Relaxed structures: TiFeO3

Biaxial strain was applied to TiFeO3 in the (0001) plane. Positive strain is tensile. The atoms and the rest of the lattice relaxed, so that the only stress is the imposed one.

TiFeO3 (R3c), +0.75% biaxial strain in the (0001) plane, spin-polarized, relaxed in PBEsol (VASP):
{"group": "R3c", "cell": {"a": 5.076, "c": 13.685}, "sites": [["Fe", "6a", 0, 0, 0.0005], ["O", "18b", 0.0347, 0.3458, 0.2721], ["Ti", "6a", 0, 0, 0.2063]]}

TiFeO3 (R3c), +1.5% biaxial strain in the (0001) plane, spin-polarized, relaxed in PBEsol (VASP):
{"group": "R3c", "cell": {"a": 5.114, "c": 13.577}, "sites": [["Fe", "6a", 0, 0, 0.5], ["O", "18b", 0.0122, 0.3686, 0.0612], ["Ti", "6a", 0, 0, 0.2933]]}

TiFeO3 (R3c), +2.25% biaxial strain in the (0001) plane, spin-polarized, relaxed in PBEsol (VASP):
{"group": "R3c", "cell": {"a": 5.151, "c": 13.473}, "sites": [["Fe", "6a", 0, 0, 0.4995], ["O", "18b", 0.0357, 0.3453, 0.2721], ["Ti", "6a", 0, 0, 0.2071]]}

TiFeO3 (R3c), +2.25% biaxial strain in the (0001) plane, other dimensions held, spin-polarized, relaxed in PBEsol (VASP):
{"group": "R3c", "cell": {"a": 5.151, "c": 13.796}, "sites": [["Fe", "6a", 0, 0, 0.0007], ["O", "18b", 0.0361, 0.3447, 0.2717], ["Ti", "6a", 0, 0, 0.2072]]}
